Relaxed structures: LaGa2

Biaxial strain was applied to LaGa2 in the (0001) plane. Positive strain is tensile. The atoms and the rest of the lattice relaxed, so that the only stress is the imposed one.

LaGa2 (P6/mmm), -0.5% biaxial strain in the (0001) plane, relaxed in PBEsol (GPAW):
{"group": "P6/mmm", "cell": {"a": 4.275, "c": 4.383}, "sites": [["Ga", "2d", "1/3", "2/3", 0.5], ["La", "1a", 0, 0, 0]]}

LaGa2 (P6/mmm), +0.5% biaxial strain in the (0001) plane, relaxed in PBEsol (GPAW) (doubtful):
{"group": "P6/mmm", "cell": {"a": 4.318, "c": 4.349}, "sites": [["Ga", "2d", "1/3", "2/3", 0.5], ["La", "1a", 0, 0, 0]]}

LaGa2 (P6/mmm), +1% biaxial strain in the (0001) plane, relaxed in PBEsol (GPAW):
{"group": "P6/mmm", "cell": {"a": 4.339, "c": 4.332}, "sites": [["Ga", "2d", "1/3", "2/3", 0.5], ["La", "1a", 0, 0, 0]]}

LaGa2 (P6/mmm), +1% biaxial strain in the (0001) plane, other dimensions held, relaxed in PBEsol (GPAW):
{"group": "P6/mmm", "cell": {"a": 4.339, "c": 4.366}, "sites": [["Ga", "2d", "1/3", "2/3", 0.5], ["La", "1a", 0, 0, 0]]}
